Relaxed structures: Ta2WC3

Hydrostatic pressure was applied to Ta2WC3. The atoms and the lattice relaxed at each pressure.

Ta2WC3 (C2/m), at 5 GPa, relaxed in PBEsol:
{"group": "C2/m", "cell": {"a": 13.513, "b": 3.106, "c": 6.194, "beta": 103.09}, "sites": [["C", "4i", 0.0008, 0.5, 0.2504], ["C", "4i", 0.1668, 0, 0.0851], ["C", "4i", 0.1674, 0, 0.5804], ["Ta", "2a", 0, 0, 0], ["Ta", "2c", 0, 0, 0.5], ["Ta", "4i", 0.1672, 0.5, 0.8325], ["W", "4i", 0.1667, 0.5, 0.3328]]}

Ta2WC3 (C2/m), at 10 GPa, relaxed in PBEsol:
{"group": "C2/m", "cell": {"a": 13.455, "b": 3.093, "c": 6.167, "beta": 103.09}, "sites": [["C", "4i", 0.0008, 0.5, 0.2504], ["C", "4i", 0.1668, 0, 0.0851], ["C", "4i", 0.1674, 0, 0.5804], ["Ta", "2a", 0, 0, 0], ["Ta", "2c", 0, 0, 0.5], ["Ta", "4i", 0.1671, 0.5, 0.8325], ["W", "4i", 0.1667, 0.5, 0.3327]]}

Ta2WC3 (C2/m), at 15 GPa, relaxed in PBEsol:
{"group": "C2/m", "cell": {"a": 13.4, "b": 3.08, "c": 6.142, "beta": 103.09}, "sites": [["C", "4i", 0.0008, 0.5, 0.2504], ["C", "4i", 0.1668, 0, 0.0851], ["C", "4i", 0.1674, 0, 0.5804], ["Ta", "2a", 0, 0, 0], ["Ta", "2c", 0, 0, 0.5], ["Ta", "4i", 0.1671, 0.5, 0.8325], ["W", "4i", 0.1667, 0.5, 0.3327]]}
